Hf3SnTe4 (I4mm)

Hf3SnTe4 was derived from HfTe (P4/nmm) by replacing 25% of the Hf by Sn in an ordered pattern.

How was it computed?
Structure relaxed by r2SCAN+rVV10 in our DFT code. Also run on that structure: the hybrid HSE06 (VASP) and the hybrid HSEsol (VASP). Relaxed separately: rVV10 (our DFT code).

Computing times, on virtual CPUs of a shared AMD EPYC server
Method | k-points | One run
r2SCAN+rVV10 (our DFT code) | 7×7×7 | 2.1 min on 1 CPU
rVV10 (our DFT code) | 7×7×7 | 76 s on 1 CPU
r2SCAN (VASP) | 7×7×7 | not given
HSE06 (VASP) | 4×4×4 | not given
HSEsol (VASP) | 4×4×4 | not given
One run is the wall time to compute the 8-atom cell from scratch, at fixed geometry with those k-points, plus any analysis of its bands, orbitals and charges, which differs between methods.

Spin-orbit coupling is left out of the properties listed below, though the crystal holds Te. HSEsol is HSE06's screened hybrid on PBEsol in place of PBE.

Where are the atoms?
The crystal is tetragonal (I4mm). Its primitive cell in POSCAR format:
Hf3SnTe4
1.0
3.7686 -3.7686 0
3.7686 3.7686 0
-3.7686 0 7.4366
Te Sn Hf
4 1 3
Direct
0.1167 0.1167 0.7335
0.5851 0.5851 0.6702
0.3978 0.8978 0.2956
0.8978 0.3978 0.2956
0.7905 0.7905 0.081
0.3189 0.3189 0.1378
0.6966 0.1966 0.8932
0.1966 0.6966 0.8932

What does the calculation predict?
Property | Method and value
Band gap (eV) | r2SCAN+rVV10 gives 0.16, HSE06 gives 0.28, rVV10 gives 0.04, HSEsol gives 0.25
Formation energy (eV/atom) | r2SCAN+rVV10 gives −0.549, rVV10 gives −0.383
Volume per atom (Å³) | r2SCAN+rVV10 gives 26.40, rVV10 gives 27.43
Bulk modulus (GPa) | r2SCAN+rVV10 gives 41, rVV10 gives 39
Shear modulus (GPa) | r2SCAN+rVV10 gives 27, rVV10 gives 23

What is known of its stability?
At 0 K, rVV10 finds no imaginary vibration at the zone centre.